Relaxed structures: WTe2

In a sheet of WTe2, every W atom was replaced by Nb, Mo or Ta. Each began in the structure of WTe2, and the atoms and the in-plane lattice relaxed within its symmetry.

A sheet of WTe2, relaxed in LDA (VASP):
3
Lattice="1.7386 -3.0113 0 1.7386 3.0113 0 0 0 16.6459" pbc="T T F"
Te 1.739 1.004 6.515
W 1.739 -1.004 8.323
Te 1.739 1.004 10.131

A sheet of WTe2, relaxed in r2SCAN+rVV10 (VASP):
3
Lattice="1.7685 -3.0632 0 1.7685 3.0632 0 0 0 16.6459" pbc="T T F"
Te 1.769 1.021 6.526
W 1.769 -1.021 8.323
Te 1.769 1.021 10.12

A sheet of NbTe2, relaxed in LDA (VASP):
3
Lattice="1.7931 -3.1057 0 1.7931 3.1057 0 0 0 16.624" pbc="T T F"
Te 1.793 1.035 6.468
Nb 1.793 -1.035 8.312
Te 1.793 1.035 10.156

A sheet of MoTe2, relaxed in LDA (VASP):
3
Lattice="1.7358 -3.0066 0 1.7358 3.0066 0 0 0 16.5838" pbc="T T F"
Te 1.736 1.002 6.492
Mo 1.736 -1.002 8.292
Te 1.736 1.002 10.092

A sheet of TaTe2, relaxed in LDA (VASP):
3
Lattice="1.8076 -3.1309 0 1.8076 3.1309 0 0 0 16.624" pbc="T T F"
Te 1.808 1.044 6.491
Ta 1.808 -1.044 8.312
Te 1.808 1.044 10.133

A sheet of TaTe2, relaxed in r2SCAN+rVV10 (VASP):
3
Lattice="1.8484 -3.2016 0 1.8484 3.2016 0 0 0 16.624" pbc="T T F"
Te 1.848 1.067 6.499
Ta 1.848 -1.067 8.312
Te 1.848 1.067 10.125
